Ni3GeS4 (Pmm2)

This crystal was built from Ni3GeS4 (I-42m) by rearranging the Ni and Ge atoms into a pattern of space group Pmm2.

Method
Our DFT code relaxed the cell in r2SCAN, with our DFT code's soft PAW datasets, plane waves to 500 eV, Gaussian smearing of 0.1 eV. A copy was also relaxed with the hybrid HSE06 (our DFT code), PBEsol (our DFT code) and the machine-learned potential SevenNet-l3i5.

Computing times, on virtual CPUs of a shared Intel Xeon server
Method | k-points | One run
r2SCAN (our DFT code) | 11×6×8 | 3.8 min on 1 CPU
r2SCAN (VASP) | 11×6×8 | not given
PBEsol (our DFT code) | 11×6×8 | 2.4 min on 1 CPU
r2SCAN+rVV10 (our DFT code) | 11×6×8 | 2.3 min on 1 CPU
HSE06 (our DFT code) | 10×6×8 | 2.8 min on 8 CPUs
HISS (our DFT code) | 10×6×8 | 3.1 min on 8 CPUs
SevenNet-l3i5 | n/a | under 1 s on 1 CPU
One run is the wall time to compute the 8-atom cell from scratch, at fixed geometry with those k-points, plus any analysis of its bands, orbitals and charges, which differs between methods.

The properties listed below are for a state with no moment on Ni. The formation energy's elemental references include the S8 molecule. HSE06 tends to make a metal's bands too wide and its moments too large, so a GGA is often nearer to measurement. The density of states is a broadened average over interpolated bands, and can be 20% or more from the value at the Fermi level itself.

Structure
Orthorhombic, Pmm2 (No. 25), with a = 3.596 Å, b = 7.166 Å, c = 5.157 Å
S 2g (0, 0.229, 0.255), 1c (1/2, 0, 0.770), 1d (1/2, 1/2, 0.779)
Ni 2h (1/2, 0.249, 0.013), 1a (0, 0, 0.542)
Ge 1b (0, 1/2, 0.483)

Stability
At 0 K, PBEsol finds no imaginary vibration at the zone centre.

Properties
Property | Method and value
Formation energy (eV/atom) | r2SCAN gives −0.374, HSE06 gives −0.254, PBEsol gives −0.379, SevenNet-l3i5 gives −0.323
Volume per atom (Å³) | r2SCAN gives 16.61, HSE06 gives 16.34, PBEsol gives 16.33, SevenNet-l3i5 gives 16.90
Bulk modulus (GPa) | PBEsol gives 100, SevenNet-l3i5 gives 90
Density of states at E_F (states/eV per atom) | r2SCAN gives 0.74, HSE06 gives 0.38, PBEsol gives 0.73
Shear modulus (GPa) | PBEsol gives 24, SevenNet-l3i5 gives 19
Debye temperature from elasticity (K) | PBEsol gives 297, SevenNet-l3i5 gives 266
Highest phonon at Γ (cm⁻¹) | PBEsol gives 370, SevenNet-l3i5 gives 333

It has no band gap in r2SCAN, and the states at the Fermi level are mainly Ni d. It has none in HSE06 or HISS either.